Relaxed structures: Ni2Ge

In Ni2Ge, one Ni atom in 24 (14-fold site) was replaced by Be or Zr. All runs used one cell of 36 atoms, in which the atoms and the lattice relaxed.

Ni2Ge (P63/mmc), relaxed in HSE03:
{"group": "P6_3/mmc", "cell": {"a": 3.971, "c": 5.05}, "sites": [["Ge", "2d", "1/3", "2/3", 0.75], ["Ni", "2a", 0, 0, 0], ["Ni", "2c", "1/3", "2/3", 0.25]]}

Be substituting for Ni (14-fold site) in Ni2Ge (P63/mmc), 1 in 24, relaxed in r2SCAN:
{"group": "P-31m", "cell": {"a": 6.897, "c": 10.027}, "sites": [["Be", "1a", 0, 0, 0], ["Ge", "6k", 0, 0.334, 0.3729], ["Ge", "6k", 0, 0.3594, 0.8704], ["Ni", "1b", 0, 0, 0.5], ["Ni", "2c", "1/3", "2/3", 0], ["Ni", "2d", "1/3", "2/3", 0.5], ["Ni", "2e", 0, 0, 0.2485], ["Ni", "4h", "1/3", "2/3", 0.2485], ["Ni", "6k", 0, 0.3028, 0.1124], ["Ni", "6k", 0, 0.3311, 0.6251]]}

Be substituting for Ni (14-fold site) in Ni2Ge (P63/mmc), 1 in 24, relaxed in PBEsol:
{"group": "P-31m", "cell": {"a": 6.885, "c": 9.984}, "sites": [["Be", "1a", 0, 0, 0], ["Ge", "6k", 0, 0.3336, 0.3725], ["Ge", "6k", 0, 0.3602, 0.8699], ["Ni", "1b", 0, 0, 0.5], ["Ni", "2c", "1/3", "2/3", 0], ["Ni", "2d", "1/3", "2/3", 0.5], ["Ni", "2e", 0, 0, 0.2487], ["Ni", "4h", "1/3", "2/3", 0.2486], ["Ni", "6k", 0, 0.3019, 0.1117], ["Ni", "6k", 0, 0.3316, 0.6246]]}

Be substituting for Ni (14-fold site) in Ni2Ge (P63/mmc), 1 in 24, relaxed in HSE06:
{"group": "P-31m", "cell": {"a": 6.876, "c": 10.04}, "sites": [["Be", "1a", 0, 0, 0], ["Ge", "6k", 0, 0.3336, 0.3727], ["Ge", "6k", 0, 0.3666, 0.8711], ["Ni", "1b", 0, 0, 0.5], ["Ni", "2c", "1/3", "2/3", 0], ["Ni", "2d", "1/3", "2/3", 0.5], ["Ni", "2e", 0, 0, 0.2515], ["Ni", "4h", "1/3", "2/3", 0.2478], ["Ni", "6k", 0, 0.2944, 0.1113], ["Ni", "6k", 0, 0.3318, 0.6248]]}

Zr substituting for Ni (14-fold site) in Ni2Ge (P63/mmc), 1 in 24, relaxed in r2SCAN:
{"group": "P-31m", "cell": {"a": 6.933, "c": 10.308}, "sites": [["Ge", "6k", 0, 0.3279, 0.379], ["Ge", "6k", 0, 0.3512, 0.8667], ["Ni", "1b", 0, 0, 0.5], ["Ni", "2c", "1/3", "2/3", 0], ["Ni", "2d", "1/3", "2/3", 0.5], ["Ni", "2e", 0, 0, 0.258], ["Ni", "4h", "1/3", "2/3", 0.2521], ["Ni", "6k", 0, 0.3232, 0.1373], ["Ni", "6k", 0, 0.3393, 0.6221], ["Zr", "1a", 0, 0, 0]]}

Zr substituting for Ni (14-fold site) in Ni2Ge (P63/mmc), 1 in 24, relaxed in PBEsol:
{"group": "P-31m", "cell": {"a": 6.923, "c": 10.232}, "sites": [["Ge", "6k", 0, 0.3275, 0.3784], ["Ge", "6k", 0, 0.3503, 0.8677], ["Ni", "1b", 0, 0, 0.5], ["Ni", "2c", "1/3", "2/3", 0], ["Ni", "2d", "1/3", "2/3", 0.5], ["Ni", "2e", 0, 0, 0.2576], ["Ni", "4h", "1/3", "2/3", 0.2519], ["Ni", "6k", 0, 0.3239, 0.1353], ["Ni", "6k", 0, 0.3398, 0.6223], ["Zr", "1a", 0, 0, 0]]}

Zr substituting for Ni (14-fold site) in Ni2Ge (P63/mmc), 1 in 24, relaxed in HSE03:
{"group": "P-31m", "cell": {"a": 6.916, "c": 10.347}, "sites": [["Ge", "6k", 0, 0.3281, 0.3799], ["Ge", "6k", 0, 0.3545, 0.8666], ["Ni", "1b", 0, 0, 0.5], ["Ni", "2c", "1/3", "2/3", 0], ["Ni", "2d", "1/3", "2/3", 0.5], ["Ni", "2e", 0, 0, 0.2566], ["Ni", "4h", "1/3", "2/3", 0.2513], ["Ni", "6k", 0, 0.3199, 0.1378], ["Ni", "6k", 0, 0.339, 0.6232], ["Zr", "1a", 0, 0, 0]]}

Zr substituting for Ni (14-fold site) in Ni2Ge (P63/mmc), 1 in 24, relaxed in HSE06:
{"group": "P-31m", "cell": {"a": 6.906, "c": 10.345}, "sites": [["Ge", "6k", 0, 0.3278, 0.38], ["Ge", "6k", 0, 0.3548, 0.8664], ["Ni", "1b", 0, 0, 0.5], ["Ni", "2c", "1/3", "2/3", 0], ["Ni", "2d", "1/3", "2/3", 0.5], ["Ni", "2e", 0, 0, 0.2565], ["Ni", "4h", "1/3", "2/3", 0.2511], ["Ni", "6k", 0, 0.3196, 0.1377], ["Ni", "6k", 0, 0.3392, 0.6233], ["Zr", "1a", 0, 0, 0]]}
